Monoclinic Sn3AsTe2 from first principles

The starting structure is a calculated one from the Alexandria database (agm003417848).

Structure relaxed by PBEsol in our DFT code. Also run on that structure: the hybrid HSE06 (our DFT code). Relaxed separately: the machine-learned potential PET-OMat-S.

Computing times, on virtual CPUs of a shared AMD EPYC server
Method | k-points | One run
PBEsol (our DFT code) | 5×5×4 | 97 s on 1 CPU
r2SCAN (VASP) | 5×5×4 | not given
HSE06 (our DFT code) | 5×5×4 | 3.4 min on 8 CPUs
PET-OMat-S | n/a | under 1 s on 1 CPU
One run is the wall time to compute the 12-atom cell from scratch, at fixed geometry with those k-points, plus any analysis of its bands, orbitals and charges, which differs between methods.

To within 0.02 Å, the relaxed crystal has the higher symmetry Immm. In a test of crystals so near a higher symmetry, about one in twenty had stopped over 1 meV per atom short of its minimum. HSE06 tends to make a metal's bands too wide and its moments too large, so a GGA is often nearer to measurement. The density of states is a broadened average over interpolated bands, and can be 20% or more from the value at the Fermi level itself.

Formation energy (eV/atom): PBEsol gives −0.194, PET-OMat-S gives −0.200
Volume per atom (Å³): PBEsol gives 28.18, PET-OMat-S gives 29.68
Bulk modulus (GPa): PBEsol gives 53, PET-OMat-S gives 44
Density of states within 0.4 eV of E_F (states/eV per atom): PBEsol gives 0.44, HSE06 gives 0.37
Shear modulus (GPa): PBEsol gives 22, PET-OMat-S gives 21
Debye temperature from elasticity (K): PBEsol gives 197, PET-OMat-S gives 196

It has no band gap in PBEsol. It has none in HSE06 either. r2SCAN in our DFT code has no result, as its relaxation didn't settle in 14 steps.

At 0 K, PBEsol finds no imaginary vibration at the zone centre.

data_Sn3AsTe2
_symmetry_space_group_name_H-M 'C2/m'
_symmetry_Int_Tables_number 12
_cell_length_a 13.808
_cell_length_b 6.052
_cell_length_c 4.253
_cell_angle_alpha 90
_cell_angle_beta 107.94
_cell_angle_gamma 90
loop_
_atom_site_label
_atom_site_fract_x
_atom_site_fract_y
_atom_site_fract_z
As1 0 0.5 0.5
Sn1 0 0 0.5
Sn2 0.6463 0 0.1452
Te1 0.1726 0 0.1726